Relaxed structures: TiRh3

In TiRh3, one Ti atom in 8 was replaced by Mo, In or Pb. All runs used one cell of 32 atoms, in which the atoms and the lattice relaxed.

Mo substituting for Ti in TiRh3 (Pm-3m), 1 in 8, relaxed in r2SCAN (our DFT code):
{"group": "Pm-3m", "cell": {"a": 7.642}, "sites": [["Mo", "1a", 0, 0, 0], ["Rh", "12i", 0, 0.2489, 0.2489], ["Rh", "12j", 0.2495, 0.2495, 0.5], ["Ti", "1b", 0.5, 0.5, 0.5], ["Ti", "3c", 0, 0.5, 0.5], ["Ti", "3d", 0, 0, 0.5]]}

Mo substituting for Ti in TiRh3 (Pm-3m), 1 in 8, relaxed in PBEsol (our DFT code):
{"group": "Pm-3m", "cell": {"a": 7.601}, "sites": [["Mo", "1a", 0, 0, 0], ["Rh", "12i", 0, 0.2489, 0.2489], ["Rh", "12j", 0.2496, 0.2496, 0.5], ["Ti", "1b", 0.5, 0.5, 0.5], ["Ti", "3c", 0, 0.5, 0.5], ["Ti", "3d", 0, 0, 0.5]]}

Mo substituting for Ti in TiRh3 (Pm-3m), 1 in 8, relaxed in optPBE-vdW (VASP):
{"group": "Pm-3m", "cell": {"a": 7.714}, "sites": [["Mo", "1a", 0, 0, 0], ["Rh", "12i", 0, 0.249, 0.249], ["Rh", "12j", 0.2495, 0.2495, 0.5], ["Ti", "1b", 0.5, 0.5, 0.5], ["Ti", "3c", 0, 0.5, 0.5], ["Ti", "3d", 0, 0, 0.5]]}

Mo substituting for Ti in TiRh3 (Pm-3m), 1 in 8, relaxed in r2SCAN+SOC (our DFT code):
{"group": "Pm-3m", "cell": {"a": 7.642}, "sites": [["Mo", "1a", 0, 0, 0], ["Rh", "12i", 0, 0.2489, 0.2489], ["Rh", "12j", 0.2495, 0.2495, 0.5], ["Ti", "1b", 0.5, 0.5, 0.5], ["Ti", "3c", 0, 0.5, 0.5], ["Ti", "3d", 0, 0, 0.5]]}

Mo substituting for Ti in TiRh3 (Pm-3m), 1 in 8, relaxed in HSE06 (our DFT code):
{"group": "Pm-3m", "cell": {"a": 7.604}, "sites": [["Mo", "1a", 0, 0, 0], ["Rh", "12i", 0, 0.2486, 0.2486], ["Rh", "12j", 0.2497, 0.2497, 0.5], ["Ti", "1b", 0.5, 0.5, 0.5], ["Ti", "3c", 0, 0.5, 0.5], ["Ti", "3d", 0, 0, 0.5]]}

Mo substituting for Ti in TiRh3 (Pm-3m), 1 in 8, relaxed in HSE12s (our DFT code):
{"group": "Pm-3m", "cell": {"a": 7.583}, "sites": [["Mo", "1a", 0, 0, 0], ["Rh", "12i", 0, 0.2486, 0.2486], ["Rh", "12j", 0.2497, 0.2497, 0.5], ["Ti", "1b", 0.5, 0.5, 0.5], ["Ti", "3c", 0, 0.5, 0.5], ["Ti", "3d", 0, 0, 0.5]]}

In substituting for Ti in TiRh3 (Pm-3m), 1 in 8, relaxed in r2SCAN (our DFT code):
{"group": "Pm-3m", "cell": {"a": 7.668}, "sites": [["In", "1a", 0, 0, 0], ["Rh", "12i", 0, 0.2541, 0.2541], ["Rh", "12j", 0.2511, 0.2511, 0.5], ["Ti", "1b", 0.5, 0.5, 0.5], ["Ti", "3c", 0, 0.5, 0.5], ["Ti", "3d", 0, 0, 0.5]]}

In substituting for Ti in TiRh3 (Pm-3m), 1 in 8, relaxed in PBEsol (our DFT code):
{"group": "Pm-3m", "cell": {"a": 7.626}, "sites": [["In", "1a", 0, 0, 0], ["Rh", "12i", 0, 0.2542, 0.2542], ["Rh", "12j", 0.251, 0.251, 0.5], ["Ti", "1b", 0.5, 0.5, 0.5], ["Ti", "3c", 0, 0.5, 0.5], ["Ti", "3d", 0, 0, 0.5]]}

In substituting for Ti in TiRh3 (Pm-3m), 1 in 8, relaxed in optPBE-vdW (VASP):
{"group": "Pm-3m", "cell": {"a": 7.743}, "sites": [["In", "1a", 0, 0, 0], ["Rh", "12i", 0, 0.2545, 0.2545], ["Rh", "12j", 0.2511, 0.2511, 0.5], ["Ti", "1b", 0.5, 0.5, 0.5], ["Ti", "3c", 0, 0.5, 0.5], ["Ti", "3d", 0, 0, 0.5]]}

In substituting for Ti in TiRh3 (Pm-3m), 1 in 8, relaxed in r2SCAN+SOC (our DFT code):
{"group": "Pm-3m", "cell": {"a": 7.668}, "sites": [["In", "1a", 0, 0, 0], ["Rh", "12i", 0, 0.2542, 0.2542], ["Rh", "12j", 0.251, 0.251, 0.5], ["Ti", "1b", 0.5, 0.5, 0.5], ["Ti", "3c", 0, 0.5, 0.5], ["Ti", "3d", 0, 0, 0.5]]}

In substituting for Ti in TiRh3 (Pm-3m), 1 in 8, relaxed in HSE06 (our DFT code):
{"group": "Pm-3m", "cell": {"a": 7.633}, "sites": [["In", "1a", 0, 0, 0], ["Rh", "12i", 0, 0.2544, 0.2544], ["Rh", "12j", 0.251, 0.251, 0.5], ["Ti", "1b", 0.5, 0.5, 0.5], ["Ti", "3c", 0, 0.5, 0.5], ["Ti", "3d", 0, 0, 0.5]]}

In substituting for Ti in TiRh3 (Pm-3m), 1 in 8, relaxed in HSE12s (our DFT code):
{"group": "Pm-3m", "cell": {"a": 7.612}, "sites": [["In", "1a", 0, 0, 0], ["Rh", "12i", 0, 0.2545, 0.2545], ["Rh", "12j", 0.251, 0.251, 0.5], ["Ti", "1b", 0.5, 0.5, 0.5], ["Ti", "3c", 0, 0.5, 0.5], ["Ti", "3d", 0, 0, 0.5]]}

Pb substituting for Ti in TiRh3 (Pm-3m), 1 in 8, relaxed in r2SCAN (our DFT code):
{"group": "Pm-3m", "cell": {"a": 7.684}, "sites": [["Pb", "1a", 0, 0, 0], ["Rh", "12i", 0, 0.2561, 0.2561], ["Rh", "12j", 0.2514, 0.2514, 0.5], ["Ti", "1b", 0.5, 0.5, 0.5], ["Ti", "3c", 0, 0.5, 0.5], ["Ti", "3d", 0, 0, 0.5]]}

Pb substituting for Ti in TiRh3 (Pm-3m), 1 in 8, relaxed in PBEsol (our DFT code):
{"group": "Pm-3m", "cell": {"a": 7.642}, "sites": [["Pb", "1a", 0, 0, 0], ["Rh", "12i", 0, 0.256, 0.256], ["Rh", "12j", 0.2512, 0.2512, 0.5], ["Ti", "1b", 0.5, 0.5, 0.5], ["Ti", "3c", 0, 0.5, 0.5], ["Ti", "3d", 0, 0, 0.5]]}

Pb substituting for Ti in TiRh3 (Pm-3m), 1 in 8, relaxed in optPBE-vdW (VASP):
{"group": "Pm-3m", "cell": {"a": 7.76}, "sites": [["Pb", "1a", 0, 0, 0], ["Rh", "12i", 0, 0.2566, 0.2566], ["Rh", "12j", 0.2513, 0.2513, 0.5], ["Ti", "1b", 0.5, 0.5, 0.5], ["Ti", "3c", 0, 0.5, 0.5], ["Ti", "3d", 0, 0, 0.5]]}

Pb substituting for Ti in TiRh3 (Pm-3m), 1 in 8, relaxed in LDA (VASP):
{"group": "Pm-3m", "cell": {"a": 7.588}, "sites": [["Pb", "1a", 0, 0, 0], ["Rh", "12i", 0, 0.2561, 0.2561], ["Rh", "12j", 0.2512, 0.2512, 0.5], ["Ti", "1b", 0.5, 0.5, 0.5], ["Ti", "3c", 0, 0.5, 0.5], ["Ti", "3d", 0, 0, 0.5]]}

Pb substituting for Ti in TiRh3 (Pm-3m), 1 in 8, relaxed in r2SCAN+SOC (our DFT code):
{"group": "Pm-3m", "cell": {"a": 7.684}, "sites": [["Pb", "1a", 0, 0, 0], ["Rh", "12i", 0, 0.256, 0.256], ["Rh", "12j", 0.2513, 0.2513, 0.5], ["Ti", "1b", 0.5, 0.5, 0.5], ["Ti", "3c", 0, 0.5, 0.5], ["Ti", "3d", 0, 0, 0.5]]}

Pb substituting for Ti in TiRh3 (Pm-3m), 1 in 8, relaxed in HSE06 (our DFT code):
{"group": "Pm-3m", "cell": {"a": 7.648}, "sites": [["Pb", "1a", 0, 0, 0], ["Rh", "12i", 0, 0.256, 0.256], ["Rh", "12j", 0.2512, 0.2512, 0.5], ["Ti", "1b", 0.5, 0.5, 0.5], ["Ti", "3c", 0, 0.5, 0.5], ["Ti", "3d", 0, 0, 0.5]]}

Pb substituting for Ti in TiRh3 (Pm-3m), 1 in 8, relaxed in HSE12s (our DFT code):
{"group": "Pm-3m", "cell": {"a": 7.626}, "sites": [["Pb", "1a", 0, 0, 0], ["Rh", "12i", 0, 0.2561, 0.2561], ["Rh", "12j", 0.2511, 0.2511, 0.5], ["Ti", "1b", 0.5, 0.5, 0.5], ["Ti", "3c", 0, 0.5, 0.5], ["Ti", "3d", 0, 0, 0.5]]}
